Relaxed structures from a DFT study of B on O's site in ZrO2 (P42/nmc)

They can include metastable forms and reference structures, such as a clean host or a free molecule. Learned potentials proposed many of the starting structures, and made any amorphous part.

A periodic cell (BO39Zr20, charge -3), relaxed in r2SCAN:
60
Lattice="3.6008 7.2017 -5.2272 3.6008 7.2017 5.2272 7.2017 -3.6008 -5.2272" pbc="T T T"
O 9.901 2.677 -8.102
O 8.107 4.466 -7.551
Zr 6.292 4.485 -6.554
Zr 9.902 4.458 -6.54
O 6.302 2.702 -5.491
O 9.978 2.655 -5.503
O 6.545 6.217 -5.507
O 9.911 6.25 -5.508
O 13.254 9.878 -5.527
O 8.117 0.873 -4.974
O 4.48 4.53 -4.972
O 8.223 4.415 -4.932
O 8.239 8.064 -4.904
O 11.595 8.084 -4.909
Zr 11.685 6.273 -3.961
Zr 8.092 -0.978 -3.931
Zr 8.114 2.646 -3.875
Zr 4.49 2.756 -3.878
Zr 8.097 6.228 -3.917
Zr 4.513 6.374 -3.926
Zr 8.094 9.883 -3.942
Zr 11.709 9.921 -3.946
O 6.286 -0.902 -2.859
O 2.669 2.744 -2.891
O 6.301 2.699 -2.909
O 9.937 2.662 -2.894
O 6.319 6.298 -2.855
O 9.916 6.329 -2.872
O 6.302 9.924 -2.87
O 9.903 9.902 -2.891
O 4.516 0.91 -2.365
O 8.089 4.488 -2.361
O 4.503 8.101 -2.357
O 8.083 0.976 -2.296
O 4.523 4.426 -2.295
O 8.1 8.137 -2.326
O 11.706 8.123 -2.323
O 8.101 11.681 -2.322
Zr 2.576 0.87 -1.285
Zr 6.258 0.88 -1.282
Zr 2.716 4.468 -1.314
Zr 6.349 4.524 -1.281
Zr 10.033 4.53 -1.294
Zr 6.306 8.148 -1.316
Zr 9.915 8.119 -1.323
Zr 6.29 11.735 -1.314
O 2.943 2.726 -0.292
O 6.302 2.701 -0.302
O 6.289 6.357 -0.277
O 9.667 6.382 -0.281
O 6.23 9.946 -0.272
B 0.901 0.896 0.084
O 4.498 8.103 0.173
O 4.607 4.518 0.318
O 7.958 4.541 0.327
O 7.986 8.187 0.293
Zr 4.524 6.331 1.265
Zr 8.11 6.375 1.309
O 6.29 6.268 2.357
O 4.507 8.102 2.644

A periodic cell (BO39Zr20, charge -1), relaxed in r2SCAN:
60
Lattice="3.6008 7.2017 -5.2272 3.6008 7.2017 5.2272 7.2017 -3.6008 -5.2272" pbc="T T T"
O 9.819 2.746 -8.101
O 8.049 4.581 -7.633
Zr 6.268 4.438 -6.567
Zr 9.851 4.454 -6.557
O 6.733 6.132 -5.594
O 10.028 2.607 -5.525
O 6.293 2.668 -5.515
O 9.893 6.24 -5.518
O 13.12 9.781 -5.52
O 4.523 4.549 -5.075
O 8.138 0.854 -4.977
O 8.281 4.336 -4.984
O 8.178 8.068 -4.978
O 11.509 8.041 -4.897
Zr 8.124 -1.047 -3.997
Zr 4.486 2.747 -3.961
Zr 8.101 6.171 -3.967
Zr 11.664 9.923 -3.966
Zr 8.145 2.631 -3.88
Zr 11.67 6.339 -3.887
Zr 4.454 6.418 -3.931
Zr 8.092 9.842 -3.947
O 6.29 2.696 -2.952
O 6.363 -0.944 -2.874
O 2.705 2.589 -2.896
O 10.033 2.897 -2.854
O 9.891 6.188 -2.856
O 6.303 6.297 -2.929
O 6.309 9.877 -2.875
O 9.889 9.895 -2.885
O 8.119 11.714 -2.463
O 4.648 0.843 -2.417
O 4.438 4.45 -2.429
O 7.99 4.46 -2.437
O 8.116 8.087 -2.364
O 11.691 8.061 -2.355
O 8.176 1.013 -2.332
O 4.506 8.08 -2.326
Zr 6.221 4.491 -1.377
Zr 2.915 0.826 -1.251
Zr 6.391 0.857 -1.302
Zr 2.677 4.422 -1.319
Zr 6.325 8.12 -1.315
Zr 9.9 8.066 -1.319
Zr 6.38 11.718 -1.342
Zr 9.697 4.48 -1.222
O 6.325 2.691 -0.333
O 6.217 6.301 -0.331
O 6.263 9.967 -0.284
B 0.908 0.721 -0.175
O 2.869 2.702 -0.233
O 9.73 6.371 -0.198
O 4.586 4.432 0.193
O 8.021 4.555 0.234
O 7.979 8.147 0.242
O 4.508 8.112 0.422
Zr 4.53 6.2 1.172
Zr 8.139 6.374 1.343
O 6.194 6.548 2.337
O 4.504 8.727 3.838

A periodic cell (BO39Zr20, charge +1), relaxed in r2SCAN:
60
Lattice="3.6008 7.2017 -5.2272 3.6008 7.2017 5.2272 7.2017 -3.6008 -5.2272" pbc="T T T"
O 9.785 2.728 -8.025
O 8.074 4.622 -7.589
Zr 9.898 4.571 -6.58
Zr 6.263 4.552 -6.52
O 5.706 6.479 -5.577
O 6.315 2.686 -5.522
O 9.918 6.308 -5.471
O 9.79 2.788 -5.445
O 13.398 9.795 -5.434
O 8.098 0.875 -4.973
O 4.48 4.42 -4.979
O 7.891 4.637 -5
O 8.038 8.041 -5.017
O 11.644 8.096 -4.984
Zr 8.229 -1.139 -4.09
Zr 4.561 2.631 -3.996
Zr 11.717 6.347 -3.975
Zr 8.108 9.888 -3.964
Zr 8.123 2.735 -3.926
Zr 11.65 9.9 -3.929
Zr 4.405 6.169 -3.785
Zr 8.19 6.298 -3.827
O 2.723 2.497 -2.973
O 6.444 -0.965 -2.864
O 6.292 2.78 -2.913
O 9.976 2.897 -2.872
O 6.299 6.252 -2.918
O 6.324 9.821 -2.911
O 9.89 9.957 -2.864
O 9.97 6.137 -2.844
O 4.746 0.849 -2.494
O 8.189 1.097 -2.366
O 8.022 4.501 -2.389
O 4.51 8.001 -2.369
O 8.169 8.034 -2.395
O 11.69 8.037 -2.397
O 8.088 11.732 -2.409
O 4.393 4.489 -2.344
Zr 6.455 0.89 -1.351
Zr 3.01 1.066 -1.416
Zr 6.219 4.493 -1.343
Zr 6.344 8.06 -1.347
Zr 9.939 8.056 -1.258
Zr 6.344 11.68 -1.315
Zr 9.712 4.403 -1.247
Zr 2.6 4.625 -1.241
O 6.246 2.676 -0.281
O 2.799 2.816 -0.307
O 6.278 6.287 -0.304
O 6.235 9.881 -0.336
B 1.233 0.51 -0.215
O 9.914 6.25 -0.216
O 4.508 4.532 0.245
O 8.073 4.481 0.247
O 8.105 8.067 0.174
O 4.491 8.09 0.388
Zr 4.572 6.252 1.3
Zr 8.223 6.295 1.334
O 6.329 6.45 2.342
O 4.53 8.148 3.634

A periodic cell (BO39Zr20, charge +3), relaxed in r2SCAN:
60
Lattice="3.6008 7.2017 -5.2272 3.6008 7.2017 5.2272 7.2017 -3.6008 -5.2272" pbc="T T T"
O 9.798 2.687 -8.043
O 8.053 4.54 -7.628
Zr 6.245 4.506 -6.509
Zr 9.864 4.585 -6.54
O 5.768 6.466 -5.576
O 6.348 2.688 -5.452
O 9.812 2.77 -5.464
O 10.056 6.401 -5.483
O 7.984 4.676 -5.061
O 8.008 8.03 -5.054
O 8.107 0.874 -4.987
O 11.91 8.309 -5.042
O 4.531 4.419 -4.931
Zr 11.783 6.446 -4.057
Zr 8.121 -1.042 -3.97
Zr 4.546 2.645 -3.961
Zr 8.1 2.731 -3.958
Zr 8.035 9.86 -3.946
Zr 8.169 6.33 -3.842
Zr 11.572 9.955 -3.782
Zr 4.46 6.167 -3.657
O 6.355 -0.997 -2.887
O 2.71 2.545 -2.898
O 9.875 2.85 -2.868
O 9.966 6.145 -2.877
O 6.322 6.333 -2.861
O 6.294 9.858 -2.862
O 6.304 2.731 -2.837
O 9.821 9.955 -2.78
O 4.703 0.851 -2.492
O 7.958 4.536 -2.46
O 8.172 0.966 -2.423
O 8.153 8.059 -2.4
O 11.651 8.06 -2.427
O 8.096 11.776 -2.384
O 4.424 4.481 -2.297
O 4.488 8.034 -2.32
Zr 3.004 1.005 -1.44
Zr 6.449 0.959 -1.371
Zr 9.644 4.594 -1.407
Zr 6.215 4.45 -1.276
Zr 6.331 8.055 -1.3
Zr 9.914 8.097 -1.258
Zr 6.352 11.713 -1.33
Zr 2.592 4.556 -1.218
B 0.929 0.072 -0.499
O 2.648 2.667 -0.251
O 6.258 9.912 -0.297
O 6.88 13.659 -0.349
O 6.226 2.666 -0.187
O 6.303 6.238 -0.241
O 9.938 6.276 -0.232
O 8.164 4.403 0.168
O 8.088 8.075 0.18
O 4.409 4.497 0.273
O 4.533 8.114 0.422
Zr 4.514 6.275 1.33
Zr 8.136 6.269 1.287
O 6.348 6.416 2.355
O 4.524 7.96 3.446

A periodic cell (BO39Zr20, charge -2, atomic moments summing to 0.7 μB), relaxed in r2SCAN:
60
Lattice="3.6008 7.2017 -5.2272 3.6008 7.2017 5.2272 7.2017 -3.6008 -5.2272" pbc="T T T"
O 9.9 2.675 -8.092
O 8.105 4.462 -7.562
Zr 6.298 4.474 -6.559
Zr 9.896 4.46 -6.528
O 6.303 2.702 -5.479
O 9.967 2.654 -5.499
O 6.525 6.214 -5.526
O 9.927 6.268 -5.506
O 13.349 9.931 -5.517
O 8.122 0.866 -4.967
O 4.478 4.534 -4.966
O 8.216 4.424 -4.939
O 8.224 8.067 -4.922
O 11.652 8.111 -4.928
Zr 11.7 6.289 -3.968
Zr 8.075 -0.951 -3.87
Zr 8.108 2.647 -3.888
Zr 4.495 2.753 -3.889
Zr 8.104 6.24 -3.937
Zr 4.529 6.345 -3.865
Zr 8.089 9.869 -3.934
Zr 11.717 9.936 -3.936
O 6.275 -0.917 -2.861
O 2.683 2.729 -2.889
O 6.301 2.699 -2.894
O 9.922 2.673 -2.89
O 6.331 6.314 -2.857
O 9.915 6.31 -2.885
O 6.304 9.925 -2.864
O 9.903 9.901 -2.889
O 4.526 0.906 -2.365
O 8.079 4.492 -2.363
O 8.089 0.947 -2.311
O 4.517 4.457 -2.31
O 4.503 8.101 -2.323
O 8.102 8.14 -2.336
O 11.703 8.102 -2.328
O 8.104 11.702 -2.327
Zr 2.617 0.839 -1.34
Zr 6.268 0.891 -1.283
Zr 2.704 4.454 -1.302
Zr 6.338 4.513 -1.281
Zr 9.99 4.564 -1.347
Zr 6.311 8.145 -1.302
Zr 9.909 8.131 -1.33
Zr 6.301 11.751 -1.302
O 2.853 2.674 -0.287
O 6.302 2.7 -0.288
O 6.277 6.338 -0.276
O 9.683 6.387 -0.3
O 6.24 9.948 -0.271
B 0.898 0.896 0.11
O 4.499 8.102 0.199
O 4.552 4.491 0.3
O 7.974 4.537 0.307
O 7.991 8.178 0.287
Zr 4.507 6.313 1.259
Zr 8.102 6.362 1.292
O 6.291 6.288 2.344
O 4.505 8.102 2.675

A periodic cell (BO39Zr20, atomic moments summing to 0.8 μB), relaxed in r2SCAN:
60
Lattice="3.6008 7.2017 -5.2272 3.6008 7.2017 5.2272 7.2017 -3.6008 -5.2272" pbc="T T T"
O 9.804 2.703 -8.05
O 8.064 4.552 -7.633
Zr 6.288 4.474 -6.553
Zr 9.848 4.495 -6.537
O 6.619 6.202 -5.58
O 9.989 2.647 -5.5
O 6.274 2.692 -5.511
O 9.923 6.297 -5.514
O 13.324 9.863 -5.49
O 8.117 0.885 -4.989
O 8.226 4.407 -5.001
O 4.515 4.554 -5.016
O 8.174 8.101 -4.996
O 11.642 8.105 -4.978
Zr 11.683 6.363 -3.967
Zr 11.67 9.947 -3.974
Zr 8.13 -0.987 -3.931
Zr 4.477 2.727 -3.95
Zr 8.145 2.669 -3.905
Zr 8.082 6.227 -3.95
Zr 8.087 9.868 -3.944
Zr 4.412 6.34 -3.825
O 6.338 -0.928 -2.864
O 2.652 2.509 -2.897
O 6.301 2.717 -2.939
O 9.971 2.864 -2.877
O 9.936 6.098 -2.889
O 6.266 6.277 -2.907
O 6.339 9.862 -2.856
O 9.886 9.885 -2.895
O 4.669 0.897 -2.447
O 8.182 0.988 -2.367
O 4.402 4.404 -2.392
O 7.967 4.506 -2.435
O 8.123 8.008 -2.393
O 11.668 8.026 -2.387
O 8.121 11.748 -2.418
O 4.491 8.077 -2.335
Zr 6.198 4.491 -1.37
Zr 2.976 0.875 -1.288
Zr 6.411 0.899 -1.33
Zr 2.622 4.475 -1.299
Zr 9.65 4.532 -1.267
Zr 6.329 8.104 -1.316
Zr 9.893 8.112 -1.317
Zr 6.364 11.736 -1.307
O 2.778 2.718 -0.263
O 6.347 2.706 -0.314
O 6.226 6.292 -0.325
O 9.804 6.375 -0.253
O 6.281 9.947 -0.282
B 0.924 0.801 -0.065
O 4.552 4.445 0.219
O 8.047 4.555 0.23
O 8.009 8.133 0.212
O 4.509 8.105 0.402
Zr 4.524 6.215 1.218
Zr 8.138 6.368 1.315
O 6.272 6.498 2.305
O 4.509 8.1 3.745

A periodic cell (BO39Zr20, charge +2, atomic moments summing to 0.7 μB), relaxed in r2SCAN:
60
Lattice="3.6008 7.2017 -5.2272 3.6008 7.2017 5.2272 7.2017 -3.6008 -5.2272" pbc="T T T"
O 9.793 2.709 -8.011
O 8.079 4.604 -7.618
Zr 6.266 4.463 -6.559
Zr 9.892 4.55 -6.555
O 6.334 2.65 -5.533
O 9.951 6.311 -5.463
O 5.719 6.575 -5.525
O 9.809 2.759 -5.439
O 13.475 9.839 -5.418
O 8.056 8.018 -5.074
O 8.109 0.852 -4.978
O 4.545 4.434 -5.001
O 7.903 4.634 -5.035
O 11.682 8.121 -5.003
Zr 8.179 -1.068 -4.005
Zr 4.563 2.635 -4.017
Zr 11.723 6.361 -3.984
Zr 8.094 9.859 -3.985
Zr 8.125 2.726 -3.934
Zr 11.668 9.91 -3.917
Zr 4.416 6.155 -3.761
Zr 8.178 6.294 -3.848
O 2.731 2.496 -2.968
O 6.419 -0.968 -2.86
O 6.305 2.773 -2.922
O 9.973 2.892 -2.86
O 6.301 6.265 -2.901
O 6.323 9.815 -2.911
O 9.892 9.991 -2.872
O 9.956 6.146 -2.839
O 4.756 0.861 -2.535
O 8.197 1.043 -2.393
O 4.398 4.475 -2.368
O 8.02 4.5 -2.421
O 11.689 8.027 -2.404
O 8.174 8.052 -2.431
O 8.091 11.745 -2.418
O 4.501 8.008 -2.336
Zr 3.049 1.025 -1.481
Zr 6.462 0.888 -1.348
Zr 9.685 4.427 -1.283
Zr 6.217 4.479 -1.345
Zr 9.936 8.01 -1.279
Zr 6.35 8.064 -1.343
Zr 6.353 11.712 -1.313
Zr 2.607 4.575 -1.233
O 2.787 2.742 -0.303
O 6.242 2.667 -0.287
O 6.262 6.274 -0.289
O 6.267 9.902 -0.326
B 1.208 0.515 -0.214
O 9.905 6.236 -0.201
O 8.092 8.058 0.148
O 4.481 4.508 0.224
O 8.067 4.47 0.21
O 4.495 8.095 0.404
Zr 4.556 6.242 1.279
Zr 8.19 6.284 1.308
O 6.325 6.475 2.351
O 4.535 8.189 3.679

A periodic cell (BO39Zr20, charge +5), relaxed in r2SCAN:
60
Lattice="3.6008 7.2017 -5.2272 3.6008 7.2017 5.2272 7.2017 -3.6008 -5.2272" pbc="T T T"
O 9.736 2.505 -7.949
O 7.97 4.517 -7.684
Zr 9.838 4.597 -6.557
B 8.101 -1.088 -6.395
Zr 6.261 4.641 -6.39
O 6.89 -1.107 -5.564
O 6.319 2.754 -5.472
O 9.995 6.37 -5.512
O 9.889 2.754 -5.419
O 6.047 6.444 -5.345
O 13.7 10.036 -5.345
O 8.071 4.637 -5.082
O 8.049 8.192 -5.053
O 4.474 4.422 -4.978
O 8.082 1.012 -4.871
O 11.885 8.146 -4.852
Zr 4.553 2.557 -3.965
Zr 8.077 2.829 -3.972
Zr 11.741 6.267 -3.978
Zr 11.772 10.049 -4.023
Zr 8.064 6.385 -3.886
Zr 4.43 6.111 -3.758
Zr 8.108 -0.685 -3.678
Zr 8.265 9.818 -3.721
O 6.265 -1.029 -2.903
O 2.839 2.507 -2.913
O 9.799 6.188 -2.928
O 6.29 2.666 -2.815
O 9.957 2.762 -2.793
O 6.292 6.273 -2.769
O 10.113 9.515 -2.83
O 6.351 9.913 -2.83
O 7.989 4.455 -2.499
O 4.454 8.027 -2.512
O 4.647 0.779 -2.425
O 4.472 4.53 -2.369
O 8.064 8.096 -2.366
O 8.223 11.616 -2.41
O 8.148 0.874 -2.251
O 11.723 7.352 -2.006
Zr 2.923 0.852 -1.395
Zr 9.71 4.404 -1.446
Zr 6.283 4.486 -1.358
Zr 6.198 8.011 -1.33
Zr 9.859 8.134 -1.25
Zr 6.354 0.996 -1.241
Zr 2.709 4.575 -1.214
Zr 6.403 11.632 -1.224
O 2.105 2.497 -0.31
O 6.333 9.8 -0.265
O 6.183 6.199 -0.155
O 6.379 2.772 -0.143
O 8.212 4.623 0.089
O 4.247 4.304 0.224
O 8.288 7.921 0.191
O 4.484 8.05 0.272
Zr 4.429 6.139 1.204
Zr 7.975 6.263 1.411
O 6.184 6.449 2.462
O 4.505 8.482 3.246

A periodic cell (BO39Zr20, charge +4, atomic moments summing to 0.6 μB), relaxed in r2SCAN:
60
Lattice="3.6008 7.2017 -5.2272 3.6008 7.2017 5.2272 7.2017 -3.6008 -5.2272" pbc="T T T"
O 9.846 2.738 -8.106
O 8.117 4.506 -7.593
Zr 6.354 4.44 -6.489
Zr 9.985 4.581 -6.521
O 5.724 6.425 -5.649
O 6.294 2.644 -5.47
O 9.88 2.759 -5.513
O 10 6.417 -5.387
O 7.954 7.957 -5.132
O 8.123 0.931 -4.989
O 7.949 4.639 -5.038
O 11.95 8.283 -5.023
O 4.497 4.395 -4.867
Zr 4.52 2.598 -3.97
Zr 8.058 2.766 -3.971
Zr 11.77 6.452 -4.024
Zr 8.05 9.738 -4.046
Zr 8.16 -0.889 -3.85
Zr 4.494 6.219 -3.751
Zr 8.25 6.31 -3.825
Zr 11.553 9.975 -3.739
O 6.356 6.501 -2.994
O 9.758 2.89 -2.94
O 6.307 -0.92 -2.794
O 2.657 2.623 -2.82
O 6.314 2.732 -2.821
O 10.042 6.134 -2.773
O 6.475 10.034 -2.768
O 9.708 10.242 -2.833
O 4.614 0.93 -2.495
O 8.273 8.07 -2.468
O 8.133 0.832 -2.396
O 7.949 4.644 -2.409
O 11.611 8.179 -2.423
O 4.463 4.572 -2.275
O 4.561 8.188 -2.307
Zr 6.35 0.895 -1.398
Zr 2.885 0.976 -1.443
Zr 9.688 4.535 -1.394
Zr 6.421 8.009 -1.37
Zr 2.624 4.546 -1.254
Zr 6.274 11.592 -1.252
Zr 6.221 4.394 -1.243
Zr 9.96 7.972 -1.176
O 6.873 13.627 -0.398
O 6.212 6.245 -0.33
O 2.574 2.622 -0.202
O 6.232 2.601 -0.168
O 10.101 6.179 -0.156
O 6.296 9.827 -0.213
O 8.145 7.987 0.145
O 8.155 4.398 0.175
O 4.39 4.442 0.348
O 4.44 8.157 0.368
Zr 4.473 6.327 1.231
Zr 8.155 6.224 1.322
O 6.402 6.413 2.248
O 4.48 5.189 3.163
O 4.498 7.681 3.219
B 4.497 6.427 3.998

A periodic cell (BO95Zr48, charge -3), relaxed in r2SCAN:
144
Lattice="0 -7.2017 10.4544 7.2017 -10.8025 0 7.2017 10.8025 0" pbc="T T T"
B 0.904 0.891 0.097
O 8.098 8.176 0.238
O 8.113 -6.382 0.253
O 4.39 -6.267 0.308
O 8.107 -2.756 0.32
O 4.63 -2.746 0.32
O 11.592 -2.742 0.318
O 4.694 0.892 0.335
O 8.107 0.895 0.313
O 11.513 0.902 0.337
O 4.617 4.533 0.31
O 8.104 4.549 0.275
Zr 8.103 -8.198 1.324
Zr 8.107 -4.584 1.312
Zr 4.51 -4.509 1.342
Zr 11.701 -4.507 1.337
Zr 4.506 -0.91 1.31
Zr 8.106 -0.919 1.307
Zr 11.709 -0.904 1.308
Zr 0.908 -0.821 1.325
Zr 4.498 2.698 1.305
Zr 8.106 2.721 1.285
Zr 11.712 2.703 1.307
Zr 8.105 6.368 1.291
O 2.706 -4.5 2.343
O 6.303 6.304 2.343
O 6.286 -8.089 2.39
O 9.923 -8.086 2.387
O 6.307 -4.51 2.358
O 9.906 -4.51 2.358
O 2.726 -0.929 2.387
O 6.32 -0.915 2.363
O 9.892 -0.914 2.363
O 13.489 -0.933 2.382
O 6.32 2.711 2.35
O 9.892 2.712 2.351
O 8.106 4.519 2.837
O 4.507 -6.293 2.909
O 8.104 -6.232 2.941
O 0.906 -2.787 2.924
O 4.509 -2.721 2.926
O 8.106 -2.722 2.92
O 11.702 -2.719 2.924
O 4.506 0.899 2.915
O 8.106 0.9 2.902
O 11.706 0.894 2.916
O 4.503 4.51 2.909
O 8.106 -9.91 2.957
Zr 6.288 -9.9 3.948
Zr 2.685 -6.308 3.895
Zr 6.304 -6.313 3.937
Zr 9.907 -6.313 3.935
Zr 2.702 -2.696 3.936
Zr 6.311 -2.711 3.938
Zr 9.901 -2.711 3.937
Zr 13.51 -2.695 3.933
Zr 2.723 0.903 3.948
Zr 6.314 0.893 3.924
Zr 9.898 0.891 3.924
Zr 6.324 4.497 3.894
O 6.294 -11.701 4.981
O 6.305 -8.104 4.99
O 9.906 -8.104 4.989
O 2.702 -4.512 4.958
O 6.304 -4.51 4.976
O 9.908 -4.51 4.974
O 13.511 -4.511 4.958
O 2.715 -0.898 4.983
O 6.298 -0.906 4.965
O 9.916 -0.907 4.965
O 6.315 2.7 4.953
O 9.898 2.699 4.954
O 8.107 4.497 5.38
O 4.5 -9.896 5.53
O 8.105 -9.906 5.545
O 4.497 -6.309 5.505
O 8.104 -6.313 5.537
O 11.714 -6.309 5.505
O 0.905 -2.684 5.504
O 4.5 -2.712 5.534
O 8.105 -2.706 5.519
O 11.711 -2.713 5.533
O 4.511 0.906 5.529
O 8.107 0.882 5.49
Zr 0.905 -4.53 6.494
Zr 8.104 -0.901 6.547
Zr 8.106 2.722 6.49
Zr 8.106 -11.708 6.565
Zr 4.511 -8.083 6.576
Zr 8.105 -8.109 6.577
Zr 11.7 -8.083 6.576
Zr 4.507 -4.526 6.57
Zr 8.106 -4.507 6.562
Zr 11.704 -4.527 6.569
Zr 4.502 -0.905 6.553
Zr 11.71 -0.905 6.551
O 6.304 -11.705 7.582
O 9.907 -11.707 7.583
O 2.69 -8.139 7.565
O 6.311 -8.142 7.592
O 9.9 -8.139 7.592
O 2.69 -4.47 7.566
O 6.312 -4.471 7.579
O 9.9 -4.47 7.579
O 13.521 -4.474 7.568
O 6.305 -0.902 7.568
O 9.906 -0.903 7.568
O 6.32 2.665 7.562
O 0.906 -6.306 7.855
O 8.105 -13.495 8.11
O 4.513 -9.929 8.142
O 4.548 -6.307 8.092
O 8.106 -6.304 8.131
O 11.664 -6.305 8.094
O 4.512 -2.683 8.139
O 8.105 -2.674 8.125
O 11.7 -2.683 8.137
O 4.495 0.875 8.14
O 8.105 0.884 8.096
O 8.107 -9.936 8.155
Zr 6.311 -13.541 9.148
Zr 2.692 -9.874 9.14
Zr 6.313 0.934 9.145
Zr 6.306 -9.94 9.19
Zr 9.905 -9.939 9.191
Zr 2.576 -6.31 9.169
Zr 6.287 -6.309 9.176
Zr 9.925 -6.307 9.176
Zr 13.639 -6.305 9.166
Zr 2.698 -2.741 9.151
Zr 6.311 -2.673 9.174
Zr 9.899 -2.671 9.172
O 6.039 -15.271 10.174
O 6.338 -11.766 10.202
O 9.881 -11.763 10.201
O 2.98 -8.15 10.17
O 6.375 -8.133 10.181
O 9.841 -8.132 10.182
O 13.221 -8.139 10.161
O 2.981 -4.474 10.167
O 6.372 -4.48 10.171
O 9.836 -4.476 10.169
O 6.328 -0.849 10.188
O 9.88 -0.847 10.19

A periodic cell (BO95Zr48, charge -1), relaxed in r2SCAN:
144
Lattice="0 -7.2017 10.4544 7.2017 -10.8025 0 7.2017 10.8025 0" pbc="T T T"
O 8.1 -6.405 0.237
O 8.11 8.195 0.189
O 4.391 -6.269 0.286
O 4.718 -2.78 0.32
O 11.451 -2.772 0.33
O 8.1 -2.741 0.28
O 4.615 0.921 0.279
O 8.092 0.916 0.288
O 11.587 0.916 0.275
O 4.61 4.54 0.287
O 8.088 4.569 0.342
Zr 8.091 -8.222 1.267
Zr 8.095 -4.579 1.268
Zr 4.494 -4.516 1.334
Zr 11.694 -4.512 1.334
Zr 4.515 -0.94 1.309
Zr 8.094 -0.931 1.283
Zr 11.671 -0.945 1.314
Zr 0.878 -0.771 1.285
Zr 4.492 2.733 1.328
Zr 8.094 2.739 1.328
Zr 11.699 2.727 1.329
Zr 8.094 6.405 1.302
O 2.697 -4.489 2.348
O 6.294 -4.515 2.341
O 9.897 -4.517 2.342
O 2.715 -0.899 2.345
O 6.289 6.31 2.347
O 6.301 -8.088 2.367
O 9.887 -8.091 2.363
O 6.327 -0.9 2.361
O 9.861 -0.896 2.363
O 13.463 -0.887 2.364
O 6.304 2.73 2.365
O 9.884 2.735 2.358
O 8.093 -9.886 2.861
O 4.493 -6.306 2.899
O 8.095 -6.24 2.9
O 0.888 -2.741 2.871
O 4.501 -2.685 2.9
O 8.096 -2.726 2.889
O 11.692 -2.685 2.901
O 4.506 0.916 2.88
O 8.094 0.933 2.868
O 11.68 0.925 2.878
O 4.494 4.492 2.901
O 8.095 4.522 3.008
Zr 6.27 -9.885 3.904
Zr 6.309 -6.303 3.91
Zr 9.88 -6.304 3.91
Zr 2.683 -2.664 3.904
Zr 6.302 -2.711 3.913
Zr 9.886 -2.714 3.915
Zr 13.504 -2.667 3.913
Zr 2.713 0.921 3.899
Zr 6.307 0.887 3.902
Zr 9.879 0.884 3.9
Zr 2.71 -6.284 3.958
Zr 6.278 4.516 3.957
O 2.717 -0.866 4.948
O 6.273 -11.671 4.957
O 6.247 -8.086 4.971
O 9.939 -8.089 4.969
O 2.653 -4.463 4.956
O 6.28 -4.513 4.964
O 9.917 -4.515 4.961
O 13.537 -4.466 4.958
O 6.289 -0.918 4.952
O 9.909 -0.918 4.954
O 6.36 2.688 4.975
O 9.834 2.687 4.969
O 8.099 0.832 5.439
O 4.463 -9.881 5.497
O 8.092 -9.877 5.464
O 4.431 -6.291 5.498
O 8.096 -6.313 5.495
O 11.761 -6.295 5.5
O 4.49 -2.696 5.507
O 8.103 -2.722 5.497
O 11.709 -2.699 5.508
O 0.895 -2.628 5.469
O 4.535 0.923 5.504
O 8.098 4.531 5.742
Zr 8.104 2.607 6.446
Zr 8.098 -8.116 6.54
Zr 4.517 -4.489 6.542
Zr 8.099 -4.515 6.54
Zr 11.689 -4.491 6.544
Zr 0.901 -4.381 6.531
Zr 8.106 -0.951 6.54
Zr 4.506 -0.887 6.517
Zr 11.699 -0.886 6.516
Zr 8.101 -11.634 6.552
Zr 4.502 -8.079 6.56
Zr 11.698 -8.079 6.566
O 9.922 -11.65 7.549
O 6.28 -11.664 7.553
O 6.318 -8.192 7.56
O 9.876 -8.188 7.56
O 2.613 -7.881 7.602
O 2.716 -4.563 7.568
O 13.489 -4.569 7.568
O 6.326 -4.402 7.572
O 9.875 -4.416 7.572
O 6.299 -0.881 7.563
O 9.909 -0.896 7.567
O 6.393 2.91 7.614
O 8.112 0.935 8.012
O 8.103 -13.494 8.056
O 8.097 -9.958 8.114
O 4.457 -9.856 8.104
O 4.666 -6.309 8.053
O 8.097 -6.294 8.082
O 11.541 -6.319 8.058
O 4.488 -2.687 8.123
O 11.716 -2.705 8.124
O 8.101 -2.614 8.149
O 4.546 0.96 8.117
O 0.9 -5.669 9.032
Zr 6.317 -13.562 9.146
Zr 2.667 -9.89 9.132
Zr 2.686 -2.754 9.145
Zr 6.353 0.92 9.119
Zr 6.288 -9.937 9.155
Zr 9.91 -9.935 9.159
Zr 2.918 -6.332 9.227
Zr 6.357 -6.289 9.205
Zr 9.842 -6.289 9.199
Zr 13.289 -6.342 9.236
Zr 6.291 -2.664 9.17
Zr 9.913 -2.67 9.164
O 3.131 -8.21 10.143
O 6.09 -15.271 10.232
O 6.379 -11.789 10.156
O 9.819 -11.788 10.155
O 13.096 -8.223 10.176
O 6.37 -8.109 10.17
O 9.82 -8.102 10.171
O 2.917 -4.462 10.227
O 6.363 -4.469 10.18
O 9.824 -4.471 10.18
O 6.311 -0.815 10.188
O 9.885 -0.831 10.19
B 0.903 -6.442 10.277
